Crystal record: HgCd3Se2Te2 (Amm2)

This crystal was modelled from PbCd3Se2Te2 (Amm2; itself made from CdTe by substitution) by replacing Pb by Hg.

Method
We optimised the atoms and lattice with plane-wave r2SCAN in our DFT code, keeping the symmetry. We then ran the hybrid HSE06 (our DFT code) on the result.

Computing times, on virtual CPUs of a shared AMD EPYC server
Method | k-points | One run
r2SCAN (our DFT code) | 6×4×4 | 1.8 min on 1 CPU
mBJ (VASP) | 6×4×4 | not given
MS0 (VASP) | 6×4×4 | not given
HSE06 (our DFT code) | 3×2×2 | 61 s on 1 CPU
RS-DDH (VASP) | 3×2×2 | not given
One run is the wall time to compute the 8-atom cell from scratch, at fixed geometry with those k-points, plus any analysis of its bands, orbitals and charges, which differs between methods. One run of RS-DDH (VASP) leaves out the run for its permittivity.

An atom moved by 0.9 Å as the cell relaxed, so its bonds may not be those that it was built with. The cell's proportions changed by 25% as it relaxed. Spin-orbit coupling is left out of the properties listed below, though the crystal holds Hg and Te. For the thermal conductivity, force constants were fitted to randomly displaced supercells, with k-meshes of their own, for the phonons' Boltzmann equation with three-phonon, four-phonon and isotope scattering. The crystal is perfect, ordered and at its 0 K volume, and conduction and scattering by electrons are left out. With r2SCAN or PBEsol, half of about 90 measured crystals came within a fifth and nine in ten within a factor of 2, not counting the softest and most anharmonic, for which no value is given. Heat that tunnels between modes is added, by Wigner's formula. Where a gap was too narrow for Born charges, long-range dipole forces are left out, which in tests changed a value by up to about 10%. A random alloy can conduct several times less than an ordered one, and tens of times less if its masses differ widely. A learned potential lacks long-range dipole forces, and is typically 10 to 25% from DFT.

Structure
Orthorhombic, Amm2 (No. 38), with a = 4.507 Å, b = 9.001 Å, c = 12.654 Å
Se 4d (0, 0.250, 0.1261)
Cd 4e (1/2, 0.248, 0.2409), 2a (0, 0, 0.5101)
Te 2b (1/2, 0, 0.3765), 2b (1/2, 0, 0.8733)
Hg 2a (0, 0, 0.0060)

Stability
At 0 K, r2SCAN finds no imaginary vibration at the zone centre.

Properties
Method | Band gap (eV) | Formation energy (eV/atom) | Volume per atom (Å³) | Mean lattice thermal conductivity at 300 K (W/(m K))
r2SCAN | 0.43 | −0.538 | 32.08 | 1.45
HSE06 | 0.86 | n/a | n/a | n/a

In r2SCAN the gap is direct; the valence edge is mainly Te p and Se p. Local-orbital PBEsol+D3(BJ) in the program GPAW disagrees on the band gap, giving 0.00 eV. LDA in the program GPAW disagrees on the band gap, giving 0.00 eV.